Computed properties of MoVRuC (P-3m1)

This crystal was derived from TiVRuC (P-3m1; itself made from TiTaAlC by substitution) by replacing Ti by Mo.

Method
r2SCAN: meta-GGA DFT (our DFT code), gave the structure
PBEsol: plane-wave DFT (our DFT code), relaxed for itself

Computing times, on virtual CPUs of a shared Intel Xeon server
Method | k-points | One run
r2SCAN (our DFT code) | 14×14×3 | 74 s on 1 CPU
PBEsol (our DFT code) | 14×14×3 | 47 s on 1 CPU
rMS-RPBEl (VASP) | 14×14×3 | not given
r2SCAN+SOC (our DFT code) | 14×14×3 | 2.2 min on 1 CPU
HSE06 (our DFT code) | 11×11×3 | 74 s on 4 CPUs
One run is the wall time to compute the 8-atom cell from scratch, at fixed geometry with those k-points, plus any analysis of its bands, orbitals and charges, which differs between methods.

The formation energy's elemental references include diamond-cubic C. The resistivity is only the part that phonons cause in a perfect, ordered crystal, by the Boltzmann equation with harmonic phonons and no thermal expansion. In tests, half of 74 compounds measured 1.1 to 2 times r2SCAN's value, or 1.2 to 2.1 times PBEsol's, in part from their defects. A quarter measured more, carbides often several times as much, and a few about a third less than was computed. With a mean free path under about 3 nm a real metal's resistivity begins to saturate. That is left out, and may be why PBEsol puts titanium's and vanadium's about 25% high. Vanadium's is 60% high in r2SCAN, which makes its coupling too strong. The mean over directions is the inverse of the mean conductivity, and is near a polycrystal's value.

Structure
{"space_group": "P-3m1 (No. 164)", "abc_angstrom": [2.91, 2.91, 13.179], "angles": [90, 90, 120], "sites": [["C", "1b", 0, 0, 0.5], ["C", "1a", 0, 0, 0], ["Mo", "2d", 0.3333, 0.6667, 0.093], ["V", "2d", 0.3333, 0.6667, 0.414], ["Ru", "2d", 0.6667, 0.3333, 0.2585]]}

Properties
Property | r2SCAN | PBEsol
Formation energy (eV/atom) | −0.222 | −0.212
Volume per atom (Å³) | 12.08 | 11.87
Resistivity from phonons at 300 K (mean over directions), in μΩ cm | 41.8 | 37.0
Bulk modulus (GPa) | n/a | 278

It has no band gap in r2SCAN, and the states at the Fermi level are mainly V d, Ru d and Mo d. It has none in HSE06 either. The machine-learned potential MACE-MPA-0 disagrees on the bulk modulus, giving 199 GPa.

Stability
At 0 K, r2SCAN finds no imaginary vibration in a supercell of 400 atoms.